Crystal record: Cu3AsS3Se (Amm2)

Cu3AsS3Se was built from Cu3AsS3Se (Cm) by rearranging the S and Se atoms into a pattern of space group Amm2.

We optimised the atoms and lattice with plane-wave r2SCAN in VASP, keeping the symmetry. We then ran r2SCAN-L (VASP) on the result. For comparison we relaxed it with PBEsol (Quantum ESPRESSO) and the machine-learned potential PET-OMat-S.

Computing times, on virtual CPUs of a shared Intel Xeon server
Method | k-points | One run
r2SCAN (VASP) | 5×5×5 | not given
r2SCAN (GPAW) | 5×5×5 | 5.9 min on 8 CPUs
PBEsol (Quantum ESPRESSO) | 5×5×5 | not given
r2SCAN-L (VASP) | 5×5×5 | not given
HSE06 (VASP) | 6×6×6 | not given
PET-OMat-S | n/a | under 1 s on 1 CPU
One run is the wall time to compute the 16-atom cell from scratch, at fixed geometry with those k-points, plus any analysis of its bands, orbitals and charges, which differs between methods. HSE06 (VASP) takes its exact exchange from every second k-point along each axis.

The formation energy's elemental references include the S8 molecule. r2SCAN-L is an orbital-free form of r2SCAN, which takes the density's Laplacian in place of the kinetic energy density. The density of states is a broadened average over interpolated bands, and can be 20% or more from the value at the Fermi level itself. The k-mesh alone can make changes of about 3% in the density of states, so its trend here is hardly resolved.

data_Cu3AsS3Se
_symmetry_space_group_name_H-M 'Amm2'
_symmetry_Int_Tables_number 38
_cell_length_a 7.51
_cell_length_b 7.573
_cell_length_c 10.627
_cell_angle_alpha 90
_cell_angle_beta 90
_cell_angle_gamma 90
loop_
_atom_site_label
_atom_site_fract_x
_atom_site_fract_y
_atom_site_fract_z
S1 0 0.248 0.3907
Se1 0.5 0.2466 0.3863
S2 0.2415 0 0.6425
S3 0.2492 0 0.1405
Cu1 0 0 0.0139
Cu2 0.5 0 0.5293
Cu3 0.2358 0.2486 0.2582
As1 0 0 0.5125
As2 0.5 0 0.0193

Method | Formation energy (eV/atom) | Volume per atom (Å³) | Bulk modulus (GPa) | Density of states within 0.4 eV of E_F (states/eV per atom)
r2SCAN | −0.269 | 18.89 | n/a | 0.22
PBEsol | −0.209 | 18.55 | n/a | 0.33
PET-OMat-S | −0.195 | 19.43 | 70 | n/a
r2SCAN-L | n/a | n/a | n/a | 0.28

It has no band gap in r2SCAN, and the states at the Fermi level are mainly Cu d and S p.

At 0 K, PET-OMat-S finds no imaginary vibration in a supercell of 64 atoms.